Computed properties of BaSrZrTiO6 (P42/m)

This crystal was derived from BaSrZr2O6 (I-42m; itself made from SrTiO3 by substitution) by replacing 50% of the Zr by Ti in an ordered pattern, then rearranging the Sr and Ba atoms into a pattern of space group P42/m.

Method
Quantum ESPRESSO relaxed the cell in PBEsol, with GBRV 1.5 ultrasoft PBEsol pseudopotentials, cutoffs of 40 Ry for the orbitals and 320 Ry for the density, and Gaussian smearing of 0.02 eV. That geometry also served for the hybrid B3LYP (our DFT code). A copy was also relaxed with the machine-learned potential SevenNet-0+D3(BJ).

Computing times, on virtual CPUs of a shared Intel Xeon (Granite Rapids) server
Method | k-points | One run
PBEsol (Quantum ESPRESSO) | 4×4×3 | 3.1 min on 6 CPUs
LAK (VASP) | 4×4×3 | not given
B3LYP (our DFT code) | 2×2×2 | not given
SevenNet-0+D3(BJ) | n/a | under 1 s on 1 CPU
One run is the wall time to compute the 20-atom cell from scratch, at fixed geometry with those k-points, plus any analysis of its bands, orbitals and charges, which differs between methods.

Structure
data_BaSrZrTiO6
_symmetry_space_group_name_H-M 'P42/m'
_symmetry_Int_Tables_number 84
_cell_length_a 5.719
_cell_length_b 5.719
_cell_length_c 8.086
_cell_angle_alpha 90
_cell_angle_beta 90
_cell_angle_gamma 90
loop_
_atom_site_label
_atom_site_fract_x
_atom_site_fract_y
_atom_site_fract_z
O1 0.2493 0.7361 0
O2 0.2292 0.2435 0
O3 0 0.5 0.2427
Sr1 0 0 0.25
Ba1 0.5 0.5 0.25
Ti1 0 0.5 0
Zr1 0.5 0 0

Properties
Method | Band gap (eV) | Formation energy (eV/atom) | Volume per atom (Å³) | Harmonic-mean electron mass (m_e)
PBEsol | 2.42 | −3.310 | 13.23 | 0.589
B3LYP | 4.28 | n/a | n/a | n/a
SevenNet-0+D3(BJ) | n/a | −3.288 | 13.57 | n/a

In PBEsol the gap is direct in this ordered cell; the valence edge is mainly O p; the conduction edge is mainly Ti d and Zr d.

Experiment
A sample of this composition has been made, with a cell that fits Pm-3m (Rout, 2006).

Stability
At 0 K, SevenNet-0+D3(BJ) finds it unstable, with imaginary vibration at the zone centre (down to 53i cm⁻¹). In PBEsol another ordering, of space group P4/n, lies 3 meV/atom lower.